CuCoTiSe4 (Imma)

This crystal was derived from CuCoSnS4 (Imma) by replacing S by Se, then replacing Sn by Ti.

Method
The geometry is from r2SCAN (our DFT code, 500 eV cutoff) under symmetry constraints. Single-point runs followed with MGGAC (VASP). Values from PBEsol (our DFT code) and the machine-learned potential PET-OMat-S follow a separate relaxation.

Computing times, on virtual CPUs of a shared AMD EPYC server
Method | k-points | One run
r2SCAN (our DFT code) | 6×6×6 | 79 s on 2 CPUs
r2SCAN (VASP) | 6×6×6 | not given
PBEsol (our DFT code) | 6×6×6 | 1.8 min on 1 CPU
MGGAC (VASP) | 6×6×6 | not given
r2SCAN (our DFT code, second run) | 6×6×6 | 1.8 min on 2 CPUs
HSE06 (our DFT code) | 6×6×6 | 3.8 min on 16 CPUs
PET-OMat-S | n/a | under 1 s on 1 CPU
PBEsol+DMFT (w2dynamics) | 6×6×6 | not given
One run is the wall time to compute the 14-atom cell from scratch, at fixed geometry with those k-points, plus any analysis of its bands, orbitals and charges, which differs between methods. DMFT's k-points and times are for primitive cells, which can have fewer atoms, and one run covers its bands and all the iterations of its loop.

A machine-learned potential finds that this structure, once disturbed, distorts and gains at least 13 meV per atom. The properties listed below are for a state with no moment on Co. MGGAC is a meta-GGA whose exchange comes from a model hole and depends on the kinetic energy density alone. The density of states is a broadened average over interpolated bands, and can be 20% or more from the value at the Fermi level itself.

Structure
The crystal is orthorhombic, Imma (No. 74), with a = 7.156 Å, b = 7.366 Å, c = 10.282 Å. Its sites are Se 8i (0.225, 3/4, 0.0025), 8h (0, 0.506, 0.2370); Co 4a (0, 0, 0); Cu 4e (0, 1/4, 0.3748); Ti 4d (1/4, 1/4, 3/4).

Properties
Property | Method and value
Formation energy (eV/atom) | r2SCAN gives −0.704, PBEsol gives −0.598, PET-OMat-S gives −0.583
Volume per atom (Å³) | r2SCAN gives 19.36, PBEsol gives 18.63, PET-OMat-S gives 19.59
Bulk modulus (GPa) | PET-OMat-S gives 82
Density of states within 0.4 eV of E_F (states/eV per atom) | r2SCAN gives 0.38, PBEsol gives 0.55, MGGAC gives 0.27

It has no band gap in r2SCAN, and the states at the Fermi level are mainly Ti d and Co d. Dynamical mean-field theory (PBEsol+DMFT in w2dynamics; U = 7.3 eV and J = 0.88 eV on Co d; U = 3.7 eV and J = 0.57 eV on Ti d; a static U of 3 eV on Se p) describes the paramagnet at 600 K. Such results depend on U and J, and some true Mott insulators stay metals. The paramagnet is a Fermi liquid. It has a mass enhancement of 1.2 and no large unscreened d moment.

Stability
At 0 K, PET-OMat-S finds it unstable, with imaginary vibration at the zone centre (down to 89i cm⁻¹).